Computed properties of Ni3Pd2In5 (C2/m)

This crystal was modelled from PdIn (Pm-3m) by relaxing it anew from a structure of space group C2/m, then replacing 60% of the Pd by Ni in an ordered pattern.

How was it computed?
r2SCAN: meta-GGA DFT (our DFT code), gave the structure
HSE06: hybrid DFT (our DFT code), relaxed for itself
PBEsol: plane-wave DFT (our DFT code), relaxed for itself

Computing times, on virtual CPUs of a shared AMD EPYC server
Method | k-points | One run
r2SCAN (our DFT code) | 8×8×5 | 2.9 min on 1 CPU
r2SCAN (VASP) | 8×8×5 | not given
PBEsol (our DFT code) | 8×8×5 | 2 min on 1 CPU
r2SCAN+rVV10 (our DFT code) | 8×8×5 | 63 s on 2 CPUs
HSE06 (our DFT code) | 8×8×5 | 1.7 min on 12 CPUs
HSE03 (our DFT code) | 8×8×5 | 73 s on 12 CPUs
PBEsol+DMFT (w2dynamics) | 8×8×8 | not given
One run is the wall time to compute the 10-atom cell from scratch, at fixed geometry with those k-points, plus any analysis of its bands, orbitals and charges, which differs between methods. DMFT's k-points and times are for primitive cells, which can have fewer atoms, and one run covers its bands and all the iterations of its loop.

The properties listed below are for a state with no moment on Ni. HSE06 tends to make a metal's bands too wide and its moments too large, so a GGA is often nearer to measurement. The density of states is a broadened average over interpolated bands, and can be 20% or more from the value at the Fermi level itself.

Where are the atoms?
The crystal is monoclinic (C2/m). Its primitive cell in POSCAR format:
Ni3Pd2In5
1.0
6.321 -2.179 -0.1156
6.321 2.179 -0.1156
-3.9869 0 6.2444
Ni Pd In
3 2 5
Direct
0 0 0
0.2538 0.2538 0.2675
0.7462 0.7462 0.7325
0.1145 0.1145 0.4481
0.8855 0.8855 0.5519
0.5 0.5 0.5
0.152 0.152 0.8561
0.848 0.848 0.1439
0.3756 0.3756 0.773
0.6244 0.6244 0.227

What does the calculation predict?
Property | r2SCAN | HSE06 | PBEsol
Formation energy (eV/atom) | −0.315 | −0.385 | −0.305
Volume per atom (Å³) | 17.00 | 17.03 | 16.70
Bulk modulus (GPa) | n/a | n/a | 126
Density of states within 0.4 eV of E_F (states/eV per atom) | 0.43 | 0.34 | 0.46
Shear modulus (GPa) | n/a | n/a | 49
Debye temperature from elasticity (K) | n/a | n/a | 294

It has no band gap in r2SCAN. It has none in HSE06 or HSE03 either. Dynamical mean-field theory (PBEsol+DMFT in w2dynamics; U = 8.5 eV and J = 0.93 eV on Ni d) describes the paramagnet at 600 K. Such results depend on U and J. The paramagnet is a Fermi liquid. It has a mass enhancement of 1.3 and no large unscreened d moment.

What is known of its stability?
At 0 K, PBEsol finds no imaginary vibration at the zone centre. Its r2SCAN energy of mixing from PdIn and NiIn in the C2/m structure is +16 meV/atom.